Computed properties of SnMnS3 (P21/m)

SnMnS3 was built from CoMnS3 (P21/m) by replacing Co by Sn.

The geometry is from PBEsol (VASP, 500 eV cutoff) under symmetry constraints. Single-point runs followed with the hybrid HSE06 (VASP) and r2SCAN (VASP). Values from the machine-learned potential PET-OMat-S follow a separate relaxation.

Computing times, on virtual CPUs of a shared Intel Xeon server
Method | k-points | One run
PBEsol (VASP) | 6×10×4 | not given
r2SCAN (VASP) | 6×10×4 | not given
mBEEF (VASP) | 6×10×4 | not given
HSE06 (VASP) | 3×6×3 | not given
PET-OMat-S | n/a | under 1 s on 1 CPU
PBEsol+DMFT (w2dynamics) | 10×6×4 | 10 min on 8 CPUs
One run is the wall time to compute the 10-atom cell from scratch, at fixed geometry with those k-points, plus any analysis of its bands, orbitals and charges, which differs between methods. DMFT's k-points and times are for primitive cells, which can have fewer atoms, and one run covers its bands and all the iterations of its loop.

The formation energy's elemental references include antiferromagnetic fcc Mn and the S8 molecule. The density of states is a broadened average over interpolated bands, and can be 20% or more from the value at the Fermi level itself. The spins were started parallel, and another order may lie lower.

The crystal is monoclinic (P21/m). Its primitive cell in POSCAR format:
SnMnS3
1.0
6.6772 0 -0.0552
0 3.4782 0
-2.305 0 8.8211
S Mn Sn
6 2 2
Direct
0.5332 0.75 0.2918
0.4668 0.25 0.7082
0.7062 0.75 0.0067
0.2938 0.25 0.9933
0.0333 0.75 0.696
0.9667 0.25 0.304
0.3805 0.75 0.8535
0.6195 0.25 0.1465
0.2242 0.75 0.4586
0.7758 0.25 0.5414

Property | Method and value
Formation energy (eV/atom) | PBEsol gives −0.461, PET-OMat-S gives −0.444
Spin moment per atom (μB) | PBEsol gives 0.54, HSE06 gives 0.62, r2SCAN gives 0.61
Volume per atom (Å³) | PBEsol gives 20.44, PET-OMat-S gives 23.28
Density of states at E_F (states/eV per atom) | PBEsol gives 0.37, r2SCAN gives 0.25

It has no band gap in PBEsol, and the states at the Fermi level are mainly Mn d. Dynamical mean-field theory (PBEsol+DMFT in w2dynamics; U = 6 eV and J = 0.76 eV on Mn d; a static U of 3 eV on S p) describes the paramagnet at 600 K. Such results depend on U and J, and some true Mott insulators stay metals. The paramagnet is a metal whose carriers scatter strongly off the large moments of Mn, so no mass enhancement is given. It has unscreened d moments of up to 2.9 μB.

At 0 K, PET-OMat-S finds almost no stiffness against one strain.